Relaxed structures: IrRhAl4

One point defect at a time was put into IrRhAl4: Rh vacancy; N interstitial. The perfect cell has 24 atoms. Its lattice was held, and the atoms relaxed.

IrRhAl4 (I4/mmm), relaxed in PBE (GPAW):
{"group": "I4/mmm", "cell": {"a": 6.057, "c": 5.627}, "sites": [["Al", "8f", 0.25, 0.25, 0.25], ["Ir", "2a", 0, 0, 0], ["Rh", "2b", 0, 0, 0.5]]}

A neutral Rh vacancy in IrRhAl4 (I4/mmm), 24-atom cell, relaxed in PBE (GPAW):
{"group": "I4/mmm", "cell": {"a": 8.565, "c": 11.253}, "sites": [["Al", "16n", 0, 0.249, 0.125], ["Al", "16n", 0, 0.2493, 0.3744], ["Ir", "4c", 0, 0.5, 0], ["Ir", "4e", 0, 0, 0.2422], ["Rh", "2b", 0, 0, 0.5], ["Rh", "4d", 0, 0.5, 0.25]]}

A neutral N interstitial in IrRhAl4 (I4/mmm), 24-atom cell, relaxed in PBE (GPAW):
{"group": "I-42m", "cell": {"a": 8.565, "c": 11.253}, "sites": [["Al", "8f", 0, 0.2204, 0], ["Al", "8g", 0, 0.2552, 0.5], ["Al", "16j", 0.0007, 0.2549, 0.7528], ["Ir", "8i", 0.2441, 0.2441, 0.3744], ["N", "2a", 0, 0, 0], ["Rh", "8i", 0.2453, 0.2453, 0.6256]]}
